Relaxed structures: HgZn3SeTe3

Shear strain was applied to HgZn3SeTe3 between [100] and [010]. The strain is the decrease of the right angle between them, in hundredths of a radian. Indices refer to the conventional cell of the ordered crystal (Pmm2). Only the atoms relaxed in the strained cells.

HgZn3SeTe3 (Pmm2), relaxed in PBEsol (our DFT code):
{"group": "Pmm2", "cell": {"a": 4.286, "b": 8.618, "c": 6.037}, "sites": [["Hg", "1b", 0, 0.5, 0.4886], ["Se", "1c", 0.5, 0, 0.7425], ["Te", "1d", 0.5, 0.5, 0.7829], ["Te", "2g", 0, 0.2296, 0.2404], ["Zn", "1a", 0, 0, 0.525], ["Zn", "2h", 0.5, 0.2291, 0.9901]]}

HgZn3SeTe3 (Pmm2), relaxed in r2SCAN (our DFT code):
{"group": "Pmm2", "cell": {"a": 4.316, "b": 8.693, "c": 6.084}, "sites": [["Hg", "1b", 0, 0.5, 0.4879], ["Se", "1c", 0.5, 0, 0.743], ["Te", "1d", 0.5, 0.5, 0.7831], ["Te", "2g", 0, 0.2293, 0.2405], ["Zn", "1a", 0, 0, 0.5248], ["Zn", "2h", 0.5, 0.2291, 0.9901]]}

HgZn3SeTe3 (Pmm2), relaxed in r2SCAN+D3(BJ)-ATM (our DFT code):
{"group": "Pmm2", "cell": {"a": 4.295, "b": 8.655, "c": 6.055}, "sites": [["Hg", "1b", 0, 0.5, 0.4872], ["Se", "1c", 0.5, 0, 0.7429], ["Te", "1d", 0.5, 0.5, 0.7835], ["Te", "2g", 0, 0.229, 0.2406], ["Zn", "1a", 0, 0, 0.5255], ["Zn", "2h", 0.5, 0.2292, 0.9899]]}

HgZn3SeTe3 (Pmm2), relaxed in HISS+SOC (our DFT code):
{"group": "Pmm2", "cell": {"a": 4.304, "b": 8.644, "c": 6.075}, "sites": [["Hg", "1b", 0, 0.5, 0.4885], ["Se", "1c", 0.5, 0, 0.7442], ["Te", "1d", 0.5, 0.5, 0.7774], ["Te", "2g", 0, 0.2311, 0.2419], ["Zn", "1a", 0, 0, 0.5252], ["Zn", "2h", 0.5, 0.2304, 0.9904]]}

HgZn3SeTe3 (Pmm2), relaxed in LDA (CP2K):
{"group": "Pmm2", "cell": {"a": 4.256, "b": 8.566, "c": 5.994}, "sites": [["Hg", "1b", 0, 0.5, 0.4883], ["Se", "1c", 0.5, 0, 0.7422], ["Te", "1d", 0.5, 0.5, 0.784], ["Te", "2g", 0, 0.2289, 0.2401], ["Zn", "1a", 0, 0, 0.5256], ["Zn", "2h", 0.5, 0.2286, 0.9898]]}

HgZn3SeTe3 (Pmm2), +1.12% shear strain between [100] and [010], relaxed in HSE06 (our DFT code):
{"group": "P2", "cell": {"a": 4.337, "b": 6.111, "c": 8.715, "beta": 90.64}, "sites": [["Hg", "1b", 0, 0.4893, 0.5], ["Se", "1c", 0.5, 0.7435, 0], ["Te", "1d", 0.5, 0.7797, 0.5], ["Te", "2e", 0.0002, 0.2412, 0.2308], ["Zn", "1a", 0, 0.5243, 0], ["Zn", "2e", 0.4998, 0.9904, 0.7702]]}

HgZn3SeTe3 (Pmm2), +1.12% shear strain between [100] and [010], relaxed in PBEsol (our DFT code):
{"group": "P2", "cell": {"a": 4.286, "b": 6.037, "c": 8.619, "beta": 90.64}, "sites": [["Hg", "1b", 0, 0.4886, 0.5], ["Se", "1c", 0.5, 0.7425, 0], ["Te", "1d", 0.5, 0.7829, 0.5], ["Te", "2e", 0.0003, 0.2404, 0.2296], ["Zn", "1a", 0, 0.525, 0], ["Zn", "2e", 0.4997, 0.9901, 0.7709]]}

HgZn3SeTe3 (Pmm2), +1.12% shear strain between [100] and [010], relaxed in r2SCAN (our DFT code):
{"group": "P2", "cell": {"a": 4.316, "b": 6.085, "c": 8.691, "beta": 90.64}, "sites": [["Hg", "1b", 0, 0.4879, 0.5], ["Se", "1c", 0.5, 0.743, 0], ["Te", "1d", 0.5, 0.7831, 0.5], ["Te", "2e", 0.0002, 0.2405, 0.2293], ["Zn", "1a", 0, 0.5248, 0], ["Zn", "2e", 0.4997, 0.9901, 0.7709]]}

HgZn3SeTe3 (Pmm2), +1.12% shear strain between [100] and [010], relaxed in r2SCAN+D3(BJ)-ATM (our DFT code):
{"group": "P2", "cell": {"a": 4.296, "b": 6.055, "c": 8.655, "beta": 90.64}, "sites": [["Hg", "1b", 0, 0.4871, 0.5], ["Se", "1c", 0.5, 0.7429, 0], ["Te", "1d", 0.5, 0.7834, 0.5], ["Te", "2e", 0.0002, 0.2406, 0.229], ["Zn", "1a", 0, 0.5255, 0], ["Zn", "2e", 0.4997, 0.9899, 0.7708]]}

HgZn3SeTe3 (Pmm2), +1.12% shear strain between [100] and [010], relaxed in HISS+SOC (our DFT code):
{"group": "P2", "cell": {"a": 4.305, "b": 6.074, "c": 8.645, "beta": 90.64}, "sites": [["Hg", "1b", 0, 0.4884, 0.5], ["Se", "1c", 0.5, 0.7442, 0], ["Te", "1d", 0.5, 0.7774, 0.5], ["Te", "2e", 0.0001, 0.2419, 0.2311], ["Zn", "1a", 0, 0.5253, 0], ["Zn", "2e", 0.4999, 0.9904, 0.7696]]}

HgZn3SeTe3 (Pmm2), +1.12% shear strain between [100] and [010], relaxed in LDA (CP2K):
{"group": "P2", "cell": {"a": 4.256, "b": 5.994, "c": 8.566, "beta": 90.64}, "sites": [["Hg", "1b", 0, 0.4883, 0.5], ["Se", "1c", 0.5, 0.7422, 0], ["Te", "1d", 0.5, 0.784, 0.5], ["Te", "2e", 0.0004, 0.2401, 0.2289], ["Zn", "1a", 0, 0.5256, 0], ["Zn", "2e", 0.4995, 0.9898, 0.7714]]}

HgZn3SeTe3 (Pmm2), +2.25% shear strain between [100] and [010], relaxed in HSE06 (our DFT code):
{"group": "P2", "cell": {"a": 4.337, "b": 6.111, "c": 8.715, "beta": 91.29}, "sites": [["Hg", "1b", 0, 0.4892, 0.5], ["Se", "1c", 0.5, 0.7436, 0], ["Te", "1d", 0.5, 0.7797, 0.5], ["Te", "2e", 0.0004, 0.2412, 0.2308], ["Zn", "1a", 0, 0.5243, 0], ["Zn", "2e", 0.4995, 0.9904, 0.7702]]}

HgZn3SeTe3 (Pmm2), +2.25% shear strain between [100] and [010], relaxed in PBEsol (our DFT code):
{"group": "P2", "cell": {"a": 4.286, "b": 6.037, "c": 8.619, "beta": 91.29}, "sites": [["Hg", "1b", 0, 0.4886, 0.5], ["Se", "1c", 0.5, 0.7425, 0], ["Te", "1d", 0.5, 0.7828, 0.5], ["Te", "2e", 0.0006, 0.2404, 0.2296], ["Zn", "1a", 0, 0.525, 0], ["Zn", "2e", 0.4993, 0.9901, 0.7709]]}

HgZn3SeTe3 (Pmm2), +2.25% shear strain between [100] and [010], relaxed in r2SCAN (our DFT code):
{"group": "P2", "cell": {"a": 4.316, "b": 6.085, "c": 8.692, "beta": 91.29}, "sites": [["Hg", "1b", 0, 0.4879, 0.5], ["Se", "1c", 0.5, 0.7431, 0], ["Te", "1d", 0.5, 0.783, 0.5], ["Te", "2e", 0.0005, 0.2405, 0.2293], ["Zn", "1a", 0, 0.5248, 0], ["Zn", "2e", 0.4994, 0.9901, 0.7709]]}

HgZn3SeTe3 (Pmm2), +2.25% shear strain between [100] and [010], relaxed in r2SCAN+D3(BJ)-ATM (our DFT code):
{"group": "P2", "cell": {"a": 4.296, "b": 6.055, "c": 8.656, "beta": 91.29}, "sites": [["Hg", "1b", 0, 0.4871, 0.5], ["Se", "1c", 0.5, 0.7429, 0], ["Te", "1d", 0.5, 0.7834, 0.5], ["Te", "2e", 0.0005, 0.2406, 0.229], ["Zn", "1a", 0, 0.5255, 0], ["Zn", "2e", 0.4994, 0.9899, 0.7708]]}

HgZn3SeTe3 (Pmm2), +2.25% shear strain between [100] and [010], relaxed in HISS+SOC (our DFT code):
{"group": "P2", "cell": {"a": 4.305, "b": 6.074, "c": 8.645, "beta": 91.29}, "sites": [["Hg", "1b", 0, 0.4884, 0.5], ["Se", "1c", 0.5, 0.7442, 0], ["Te", "1d", 0.5, 0.7774, 0.5], ["Te", "2e", 0.0002, 0.2419, 0.2311], ["Zn", "1a", 0, 0.5253, 0], ["Zn", "2e", 0.4997, 0.9904, 0.7696]]}

HgZn3SeTe3 (Pmm2), +2.25% shear strain between [100] and [010], relaxed in LDA (CP2K):
{"group": "P2", "cell": {"a": 4.256, "b": 5.994, "c": 8.567, "beta": 91.29}, "sites": [["Hg", "1b", 0, 0.4883, 0.5], ["Se", "1c", 0.5, 0.7422, 0], ["Te", "1d", 0.5, 0.784, 0.5], ["Te", "2e", 0.0007, 0.2401, 0.2289], ["Zn", "1a", 0, 0.5257, 0], ["Zn", "2e", 0.4991, 0.9898, 0.7714]]}

HgZn3SeTe3 (Pmm2), +3.38% shear strain between [100] and [010], relaxed in HSE06 (our DFT code):
{"group": "P2", "cell": {"a": 4.337, "b": 6.111, "c": 8.716, "beta": 91.94}, "sites": [["Hg", "1b", 0, 0.4892, 0.5], ["Se", "1c", 0.5, 0.7436, 0], ["Te", "1d", 0.5, 0.7797, 0.5], ["Te", "2e", 0.0006, 0.2413, 0.2308], ["Zn", "1a", 0, 0.5243, 0], ["Zn", "2e", 0.4992, 0.9904, 0.7702]]}

HgZn3SeTe3 (Pmm2), +3.38% shear strain between [100] and [010], relaxed in PBEsol (our DFT code):
{"group": "P2", "cell": {"a": 4.286, "b": 6.037, "c": 8.62, "beta": 91.94}, "sites": [["Hg", "1b", 0, 0.4886, 0.5], ["Se", "1c", 0.5, 0.7425, 0], ["Te", "1d", 0.5, 0.7828, 0.5], ["Te", "2e", 0.0009, 0.2404, 0.2296], ["Zn", "1a", 0, 0.5251, 0], ["Zn", "2e", 0.499, 0.9901, 0.7709]]}

HgZn3SeTe3 (Pmm2), +3.38% shear strain between [100] and [010], relaxed in r2SCAN (our DFT code):
{"group": "P2", "cell": {"a": 4.317, "b": 6.085, "c": 8.692, "beta": 91.94}, "sites": [["Hg", "1b", 0, 0.4878, 0.5], ["Se", "1c", 0.5, 0.7431, 0], ["Te", "1d", 0.5, 0.783, 0.5], ["Te", "2e", 0.0007, 0.2405, 0.2293], ["Zn", "1a", 0, 0.5248, 0], ["Zn", "2e", 0.4991, 0.9901, 0.7708]]}

HgZn3SeTe3 (Pmm2), +3.38% shear strain between [100] and [010], relaxed in r2SCAN+D3(BJ)-ATM (our DFT code):
{"group": "P2", "cell": {"a": 4.296, "b": 6.055, "c": 8.656, "beta": 91.94}, "sites": [["Hg", "1b", 0, 0.4871, 0.5], ["Se", "1c", 0.5, 0.7429, 0], ["Te", "1d", 0.5, 0.7834, 0.5], ["Te", "2e", 0.0007, 0.2406, 0.2289], ["Zn", "1a", 0, 0.5256, 0], ["Zn", "2e", 0.4991, 0.9899, 0.7708]]}

HgZn3SeTe3 (Pmm2), +3.38% shear strain between [100] and [010], relaxed in HISS+SOC (our DFT code):
{"group": "P2", "cell": {"a": 4.305, "b": 6.074, "c": 8.646, "beta": 91.94}, "sites": [["Hg", "1b", 0, 0.4884, 0.5], ["Se", "1c", 0.5, 0.7442, 0], ["Te", "1d", 0.5, 0.7774, 0.5], ["Te", "2e", 0.0003, 0.242, 0.2311], ["Zn", "1a", 0, 0.5253, 0], ["Zn", "2e", 0.4996, 0.9904, 0.7696]]}

HgZn3SeTe3 (Pmm2), +3.38% shear strain between [100] and [010], relaxed in LDA (CP2K):
{"group": "P2", "cell": {"a": 4.256, "b": 5.994, "c": 8.567, "beta": 91.94}, "sites": [["Hg", "1b", 0, 0.4882, 0.5], ["Se", "1c", 0.5, 0.7422, 0], ["Te", "1d", 0.5, 0.784, 0.5], ["Te", "2e", 0.0011, 0.2401, 0.2289], ["Zn", "1a", 0, 0.5257, 0], ["Zn", "2e", 0.4987, 0.9898, 0.7714]]}
